Computed properties of Ag2InAsSe4 (I-4)

This crystal was built from Ag2InAsTe4 (I-4) by replacing Te by Se.

Structure relaxed by HSE06 in the program VASP. Also run on that structure: MS2 (VASP). Relaxed separately: r2SCAN (VASP) and the machine-learned potential SevenNet-0+D3(BJ).

Computing times, on virtual CPUs of a shared Intel Xeon server
Method | k-points | One run
HSE06 (VASP) | 3×3×3 | 4.8 min on 6 CPUs
r2SCAN (VASP) | 5×5×5 | 4.7 min on 1 CPU
MS2 (VASP) | 5×5×5 | 5 min on 1 CPU
mTASK (VASP) | 5×5×5 | 20 min on 1 CPU
PBE0 (VASP) | 3×3×3 | 2.8 min on 8 CPUs
SevenNet-0+D3(BJ) | n/a | under 1 s on 1 CPU
One run is the wall time to compute the 8-atom cell from scratch, at fixed geometry with those k-points, plus any analysis of its bands, orbitals and charges, which differs between methods. Semilocal runs correct the energies, forces and stresses of HSE06 (VASP) for a coarse k-mesh, and a single run's time leaves them out.

A machine-learned potential finds that this structure, once disturbed, distorts and gains at least 6 meV per atom. The HSE06 k-mesh is coarse, which can put its gap about 0.05 eV off.

{"space_group": "I-4 (No. 82)", "abc_angstrom": [6.161, 6.161, 11.901], "angles": [90, 90, 90], "sites": [["As", "2c", 0, 0.5, 0.25], ["Ag", "2a", 0, 0, 0], ["Ag", "2d", 0.5, 0, 0.25], ["In", "2b", 0, 0, 0.5], ["Se", "8g", 0.2397, 0.2504, 0.3742]]}

In has 4 Se at 2.61 Å; Ag has 4 Se at 2.67 to 2.68 Å; As has 4 Se at 2.59 Å.

Band gap (eV): HSE06 gives 1.37, r2SCAN gives 0.98, MS2 gives 0.89
Formation energy (eV/atom): HSE06 gives −0.250, r2SCAN gives −0.233, SevenNet-0+D3(BJ) gives −0.167
Volume per atom (Å³): HSE06 gives 28.23, r2SCAN gives 28.05, SevenNet-0+D3(BJ) gives 27.34
Harmonic-mean electron mass (m_e): r2SCAN gives 0.408, MS2 gives 0.402
Harmonic-mean hole mass (m_e): r2SCAN gives 0.86

In HSE06 the gap is indirect. PBE0 typically makes a semiconductor's gap 0.5 eV too wide. The hybrid PBE0 in the program VASP disagrees on the band gap, giving 2.02 eV.

At 0 K, SevenNet-0+D3(BJ) finds a vibration that is very soft or unstable.